Relaxed structures: Cd2Zn5STe6

In Cd2Zn5STe6, every Cd atom was replaced by Mg or Hg. Each began in the structure of Cd2Zn5STe6, and the atoms and the lattice relaxed within its symmetry.

Cd2Zn5STe6 (R3m), relaxed in PBEsol:
{"group": "R3m", "cell": {"a": 4.299, "c": 74.272}, "sites": [["Cd", "3a", 0, 0, 0.2101], ["Cd", "3a", 0, 0, 0.93], ["S", "3a", 0, 0, 0.7491], ["Te", "3a", 0, 0, 0.0396], ["Te", "3a", 0, 0, 0.1727], ["Te", "3a", 0, 0, 0.326], ["Te", "3a", 0, 0, 0.4589], ["Te", "3a", 0, 0, 0.6125], ["Te", "3a", 0, 0, 0.8927], ["Zn", "3a", 0, 0, 0.0749], ["Zn", "3a", 0, 0, 0.3613], ["Zn", "3a", 0, 0, 0.4942], ["Zn", "3a", 0, 0, 0.6477], ["Zn", "3a", 0, 0, 0.7803]]}

Cd2Zn5STe6 (R3m), relaxed in r2SCAN:
{"group": "R3m", "cell": {"a": 4.336, "c": 74.929}, "sites": [["Cd", "3a", 0, 0, 0.2101], ["Cd", "3a", 0, 0, 0.9301], ["S", "3a", 0, 0, 0.7492], ["Te", "3a", 0, 0, 0.0396], ["Te", "3a", 0, 0, 0.1726], ["Te", "3a", 0, 0, 0.3261], ["Te", "3a", 0, 0, 0.4589], ["Te", "3a", 0, 0, 0.6126], ["Te", "3a", 0, 0, 0.8927], ["Zn", "3a", 0, 0, 0.0748], ["Zn", "3a", 0, 0, 0.3613], ["Zn", "3a", 0, 0, 0.4941], ["Zn", "3a", 0, 0, 0.6477], ["Zn", "3a", 0, 0, 0.7803]]}

Mg2Zn5STe6 (R3m), relaxed in PBEsol (doubtful):
{"group": "R3m", "cell": {"a": 4.28, "c": 74.212}, "sites": [["Mg", "3a", 0, 0, 0.0699], ["Mg", "3a", 0, 0, 0.7893], ["S", "3a", 0, 0, 0.2509], ["Te", "3a", 0, 0, 0.1073], ["Te", "3a", 0, 0, 0.388], ["Te", "3a", 0, 0, 0.5409], ["Te", "3a", 0, 0, 0.6743], ["Te", "3a", 0, 0, 0.8268], ["Te", "3a", 0, 0, 0.9605], ["Zn", "3a", 0, 0, 0.2196], ["Zn", "3a", 0, 0, 0.3528], ["Zn", "3a", 0, 0, 0.5056], ["Zn", "3a", 0, 0, 0.639], ["Zn", "3a", 0, 0, 0.9251]]}

Mg2Zn5STe6 (R3m), relaxed in r2SCAN:
{"group": "R3m", "cell": {"a": 4.315, "c": 74.539}, "sites": [["Mg", "3a", 0, 0, 0.07], ["Mg", "3a", 0, 0, 0.789], ["S", "3a", 0, 0, 0.2507], ["Te", "3a", 0, 0, 0.1073], ["Te", "3a", 0, 0, 0.3885], ["Te", "3a", 0, 0, 0.5407], ["Te", "3a", 0, 0, 0.6745], ["Te", "3a", 0, 0, 0.8265], ["Te", "3a", 0, 0, 0.9606], ["Zn", "3a", 0, 0, 0.2194], ["Zn", "3a", 0, 0, 0.3531], ["Zn", "3a", 0, 0, 0.5053], ["Zn", "3a", 0, 0, 0.6391], ["Zn", "3a", 0, 0, 0.9252]]}

Hg2Zn5STe6 (R3m), relaxed in PBEsol (doubtful):
{"group": "R3m", "cell": {"a": 4.305, "c": 74.335}, "sites": [["Hg", "3a", 0, 0, 0.0702], ["Hg", "3a", 0, 0, 0.7903], ["S", "3a", 0, 0, 0.2509], ["Te", "3a", 0, 0, 0.1073], ["Te", "3a", 0, 0, 0.3874], ["Te", "3a", 0, 0, 0.5411], ["Te", "3a", 0, 0, 0.6739], ["Te", "3a", 0, 0, 0.8275], ["Te", "3a", 0, 0, 0.9603], ["Zn", "3a", 0, 0, 0.2197], ["Zn", "3a", 0, 0, 0.3522], ["Zn", "3a", 0, 0, 0.5059], ["Zn", "3a", 0, 0, 0.6385], ["Zn", "3a", 0, 0, 0.925]]}

Hg2Zn5STe6 (R3m), relaxed in r2SCAN:
{"group": "R3m", "cell": {"a": 4.34, "c": 74.941}, "sites": [["Hg", "3a", 0, 0, 0.0702], ["Hg", "3a", 0, 0, 0.7902], ["S", "3a", 0, 0, 0.2508], ["Te", "3a", 0, 0, 0.1073], ["Te", "3a", 0, 0, 0.3873], ["Te", "3a", 0, 0, 0.5411], ["Te", "3a", 0, 0, 0.6738], ["Te", "3a", 0, 0, 0.8275], ["Te", "3a", 0, 0, 0.9603], ["Zn", "3a", 0, 0, 0.2197], ["Zn", "3a", 0, 0, 0.3522], ["Zn", "3a", 0, 0, 0.5059], ["Zn", "3a", 0, 0, 0.6386], ["Zn", "3a", 0, 0, 0.9251]]}

Mg2Zn5STe6 (R3m), held on the lattice of Cd2Zn5STe6, relaxed in PBEsol:
{"group": "R3m", "cell": {"a": 4.299, "c": 74.273}, "sites": [["Mg", "3a", 0, 0, 0.0699], ["Mg", "3a", 0, 0, 0.7893], ["S", "3a", 0, 0, 0.2509], ["Te", "3a", 0, 0, 0.1073], ["Te", "3a", 0, 0, 0.3881], ["Te", "3a", 0, 0, 0.5409], ["Te", "3a", 0, 0, 0.6743], ["Te", "3a", 0, 0, 0.8269], ["Te", "3a", 0, 0, 0.9605], ["Zn", "3a", 0, 0, 0.2196], ["Zn", "3a", 0, 0, 0.3528], ["Zn", "3a", 0, 0, 0.5056], ["Zn", "3a", 0, 0, 0.6389], ["Zn", "3a", 0, 0, 0.9251]]}

Mg2Zn5STe6 (R3m), held on the lattice of Cd2Zn5STe6, relaxed in r2SCAN:
{"group": "R3m", "cell": {"a": 4.336, "c": 74.928}, "sites": [["Mg", "3a", 0, 0, 0.07], ["Mg", "3a", 0, 0, 0.789], ["S", "3a", 0, 0, 0.2507], ["Te", "3a", 0, 0, 0.1073], ["Te", "3a", 0, 0, 0.3885], ["Te", "3a", 0, 0, 0.5407], ["Te", "3a", 0, 0, 0.6745], ["Te", "3a", 0, 0, 0.8265], ["Te", "3a", 0, 0, 0.9606], ["Zn", "3a", 0, 0, 0.2194], ["Zn", "3a", 0, 0, 0.3531], ["Zn", "3a", 0, 0, 0.5053], ["Zn", "3a", 0, 0, 0.6391], ["Zn", "3a", 0, 0, 0.9252]]}
